Relaxed structures: La3RhPt2In3

In La3RhPt2In3, one In atom in 9 was replaced by Al, Sn or Pb. All runs used one cell of 27 atoms, in which the atoms and the lattice relaxed.

La3RhPt2In3 (P31m), relaxed in r2SCAN:
{"group": "P31m", "cell": {"a": 7.771, "c": 4.099}, "sites": [["In", "3c", 0, 0.7581, 0.5003], ["La", "3c", 0, 0.4136, 0.9998], ["Pt", "2b", "1/3", "2/3", 0.4996], ["Rh", "1a", 0, 0, 0.0005]]}

La3RhPt2In3 (P31m), relaxed in PBEsol:
{"group": "P31m", "cell": {"a": 7.657, "c": 4.077}, "sites": [["In", "3c", 0, 0.2439, 0.4997], ["La", "3c", 0, 0.5879, 0.0001], ["Pt", "2b", "1/3", "2/3", 0.5006], ["Rh", "1a", 0, 0, 0.9995]]}

La3RhPt2In3 (P31m), relaxed in HSE06:
{"group": "P31m", "cell": {"a": 7.792, "c": 4.065}, "sites": [["In", "3c", 0, 0.7572, 0.5003], ["La", "3c", 0, 0.4131, 0.9998], ["Pt", "2b", "1/3", "2/3", 0.4995], ["Rh", "1a", 0, 0, 0.0005]]}

Al substituting for In in La3RhPt2In3 (P31m), 1 in 9, relaxed in r2SCAN:
27
Lattice="-3.8528 -6.6927 4.1049 7.7225 -0.0097 4.1049 -3.87 6.7031 4.1056" pbc="T T T"
Rh -0.099 0.171 0.3
In -0.967 -1.721 2.072
In 1.974 -0.023 2.072
Al -1.001 1.734 2.064
Rh -0.101 0.175 3.818
La -3.235 0.006 4.049
La 1.613 2.805 4.049
La 1.636 -2.833 4.063
La -2.296 -3.953 4.166
La 4.571 0.012 4.166
La -2.244 3.887 4.153
In -0.895 -1.559 6.026
In 1.797 -0.004 6.026
Pt 0.03 -4.451 6.141
Pt 3.84 -2.252 6.141
In -0.905 1.567 6.081
Pt -3.901 -2.325 6.164
Pt -3.872 2.191 6.171
Pt 3.964 2.216 6.164
Pt 0.038 4.449 6.171
La 1.571 -2.721 8.193
La -3.11 -0.023 8.208
Rh 0.006 -0.011 8.203
La 1.575 2.682 8.208
In -0.913 1.582 10.326
In -0.89 -1.575 10.373
In 1.809 -0.017 10.373

Al substituting for In in La3RhPt2In3 (P31m), 1 in 9, relaxed in PBEsol:
27
Lattice="-3.8059 -6.6078 4.0679 7.6255 -0.0079 4.0679 -3.8195 6.6157 4.0678" pbc="T T T"
Rh -0.09 0.155 0.283
Al -0.998 1.728 2.046
In -0.966 -1.714 2.055
In 1.967 -0.021 2.055
Rh -0.095 0.165 3.794
La 1.609 -2.787 4.024
La -3.194 0.003 4.014
La 1.594 2.768 4.014
La -2.273 -3.912 4.127
La 4.524 0.012 4.127
La -2.221 3.848 4.12
In -0.896 -1.554 5.97
In 1.793 -0.001 5.97
In -0.903 1.564 6.029
Pt 0.033 -4.391 6.083
Pt -3.849 -2.279 6.107
Pt 3.786 -2.224 6.083
Pt -3.822 2.155 6.117
Pt 3.898 2.193 6.107
Pt 0.045 4.388 6.117
In -5.819 -0.013 6.211
In 2.921 5.033 6.211
La 1.548 -2.681 8.118
La -3.064 -0.025 8.135
Rh 0.008 -0.014 8.129
La 1.553 2.641 8.135
In -0.911 1.578 10.228

Al substituting for In in La3RhPt2In3 (P31m), 1 in 9, relaxed in HSE06:
27
Lattice="-3.8498 -6.6915 4.0921 7.7199 -0.0117 4.0921 -3.8705 6.7038 4.0928" pbc="T T T"
Rh -0.1 0.174 0.308
In -0.967 -1.729 2.063
In 1.981 -0.027 2.063
Al -1 1.733 2.055
Rh -0.102 0.176 3.796
La 1.634 -2.831 4.044
La -3.225 0.008 4.03
La 1.605 2.797 4.03
La -2.24 3.88 4.142
La -2.299 -3.953 4.158
La 4.572 0.014 4.158
In -0.893 -1.563 6.002
In 1.8 -0.008 6.002
Pt 0.032 -4.446 6.121
Pt -3.891 -2.303 6.143
Pt 3.835 -2.251 6.121
In -0.904 1.565 6.058
Pt 3.94 2.218 6.143
Pt -3.871 2.189 6.153
Pt 0.04 4.446 6.153
La 1.566 -2.713 8.17
La -3.096 -0.023 8.184
Rh 0.005 -0.009 8.179
La 1.568 2.669 8.184
In -0.889 -1.575 10.35
In 1.809 -0.018 10.35
In -0.915 1.585 10.301

Sn substituting for In in La3RhPt2In3 (P31m), 1 in 9, relaxed in r2SCAN:
27
Lattice="-3.8845 -6.7214 4.1068 7.7632 0.0033 4.1068 -3.8782 6.7173 4.1059" pbc="T T T"
Sn -0.933 1.617 2.05
In -0.935 -1.623 2.053
In 1.873 -0.002 2.053
La -2.29 -3.948 4.103
La 1.592 -2.757 4.116
La -3.205 0 4.111
Rh -0.027 0.047 4.116
La 4.564 0.009 4.103
La 1.603 2.776 4.111
La -2.267 3.926 4.106
Pt -0.007 -4.478 6.156
Pt -3.877 -2.253 6.161
Pt 3.882 -2.232 6.156
In -0.948 -1.629 6.154
In 1.885 0.007 6.154
In -0.939 1.627 6.21
Pt -3.874 2.242 6.165
Pt 3.89 2.231 6.161
Pt -0.005 4.476 6.165
Rh 3.86 -6.685 8.198
La 1.614 -2.796 8.205
La -3.224 -0.014 8.216
Rh 0.018 -0.031 8.212
La 1.624 2.786 8.216
In -0.939 1.626 10.218
In -0.931 -1.636 10.268
In 1.882 -0.011 10.268

Sn substituting for In in La3RhPt2In3 (P31m), 1 in 9, relaxed in PBEsol:
27
Lattice="-3.8296 -6.6253 4.0824 7.6525 0.0038 4.0824 -3.8224 6.6206 4.0814" pbc="T T T"
In -0.934 -1.62 2.036
In 1.87 -0.001 2.036
Sn -0.932 1.614 2.034
La -2.259 -3.896 4.08
La 1.567 -2.713 4.085
La -3.157 -0.001 4.082
Rh -0.026 0.046 4.07
La 4.503 0.008 4.08
La 1.579 2.733 4.082
La -2.237 3.875 4.086
Pt -0.006 -4.411 6.119
Pt -3.823 -2.225 6.125
Pt 3.823 -2.2 6.119
In -0.938 -1.611 6.11
In 1.864 0.007 6.11
Pt -3.819 2.206 6.129
Pt 3.839 2.198 6.125
Pt -0.001 4.411 6.129
In -0.93 1.61 6.16
Rh 3.803 -6.587 8.162
La 1.58 -2.737 8.158
La -3.155 -0.013 8.169
Rh 0.017 -0.029 8.173
La 1.589 2.726 8.169
In -0.927 -1.628 10.22
In 1.873 -0.011 10.22
In -0.934 1.618 10.173

Sn substituting for In in La3RhPt2In3 (P31m), 1 in 9, relaxed in HSE06:
27
Lattice="-3.8978 -6.7361 4.0723 7.7826 0.0076 4.0723 -3.8844 6.728 4.0717" pbc="T T T"
In -0.936 -1.623 2.033
In 1.874 -0.001 2.033
Sn -0.934 1.619 2.029
La -2.305 -3.96 4.062
La 1.584 -2.744 4.088
La -3.196 0.001 4.079
Rh -0.029 0.05 4.099
La 4.582 0.016 4.062
La 1.597 2.768 4.079
La -2.27 3.932 4.065
Pt -0.014 -4.486 6.104
Pt -3.89 -2.274 6.109
Pt 3.892 -2.231 6.104
In -0.963 -1.645 6.116
In 1.906 0.011 6.116
Pt -3.884 2.249 6.116
Pt 3.915 2.232 6.109
Pt -0.006 4.488 6.116
In -0.947 1.64 6.179
Rh 3.866 -6.695 8.109
La 1.62 -2.807 8.137
Rh 0.021 -0.036 8.147
La -3.242 -0.016 8.15
La 1.635 2.799 8.15
In -0.947 1.64 10.115
In -0.941 -1.653 10.171
In 1.902 -0.011 10.171

Pb substituting for In in La3RhPt2In3 (P31m), 1 in 9, relaxed in r2SCAN:
27
Lattice="-3.9015 -6.7476 4.0941 7.7944 0.005 4.0941 -3.8931 6.7431 4.0946" pbc="T T T"
In -0.928 -1.633 2.112
In 1.878 -0.012 2.112
Pb -0.94 1.628 2.101
La -2.313 -4.008 4.09
La 1.605 -2.78 4.141
La -3.219 0.002 4.129
La 4.627 0 4.09
La 1.608 2.789 4.129
La -2.319 4.016 4.087
Rh -3.869 6.701 4.082
Rh 0.01 -0.017 4.24
Pt -0.005 -4.515 6.149
Pt 3.913 -2.253 6.149
Pt -3.895 -2.189 6.135
In -0.993 -1.706 6.144
In 1.974 0.007 6.144
Pt -3.901 2.257 6.142
Pt 3.843 2.278 6.135
Pt -0.004 4.507 6.142
In -0.979 1.696 6.173
Rh 0.012 -0.021 8.047
La 1.629 -2.821 8.15
La -3.276 -0.001 8.163
La 1.639 2.837 8.163
In -0.927 -1.597 10.164
In 1.847 0.004 10.164
In -0.913 1.582 10.153

Pb substituting for In in La3RhPt2In3 (P31m), 1 in 9, relaxed in PBEsol:
27
Lattice="-3.8455 -6.6537 4.0673 7.685 0.0035 4.0673 -3.8394 6.6501 4.0672" pbc="T T T"
In -0.933 -1.635 2.041
In 1.883 -0.009 2.041
Pb -0.94 1.627 2.033
La -2.256 -3.917 4.065
La 1.578 -2.733 4.082
La -3.165 0 4.075
Rh 0.011 -0.018 4.105
La 4.52 -0.005 4.065
La 1.583 2.74 4.075
La -2.267 3.927 4.064
Pt -0.004 -4.437 6.11
Pt -3.825 -2.165 6.097
Pt 3.845 -2.215 6.11
In -0.949 -1.637 6.106
In 1.893 0.003 6.106
In -0.942 1.631 6.125
Pt -3.835 2.221 6.1
Pt 3.787 2.23 6.097
Pt -0.006 4.432 6.1
La 1.583 -2.743 8.123
La -3.182 0 8.132
Rh 0.008 -0.015 8.122
La 1.591 2.755 8.132
In -0.933 1.617 10.143
In -0.946 -1.628 10.151
In 1.882 0.005 10.151
Rh 0.019 -0.033 12.169

Pb substituting for In in La3RhPt2In3 (P31m), 1 in 9, relaxed in HSE06:
27
Lattice="-3.9061 -6.7469 4.0774 7.7961 0.0094 4.0774 -3.8907 6.7389 4.0789" pbc="T T T"
In -0.93 -1.631 2.117
In 1.877 -0.01 2.117
Pb -0.94 1.629 2.103
La -2.328 -4.02 4.076
La 1.6 -2.771 4.13
La -3.215 0.002 4.115
La 4.645 0.006 4.076
La 1.606 2.785 4.115
La -2.323 4.024 4.07
Rh -3.869 6.701 4.068
Rh 0.005 -0.009 4.237
Pt -0.006 -4.516 6.123
Pt 3.914 -2.253 6.123
Pt -3.905 -2.206 6.111
In -1.004 -1.714 6.116
In 1.987 0.013 6.116
Pt -3.906 2.254 6.119
Pt 3.863 2.279 6.111
Pt 0.001 4.51 6.119
In -0.985 1.706 6.153
Rh 0.015 -0.027 7.998
La 1.627 -2.818 8.112
La -3.279 -0.003 8.126
La 1.642 2.838 8.126
In -0.928 -1.598 10.113
In 1.848 0.004 10.113
In -0.913 1.581 10.098
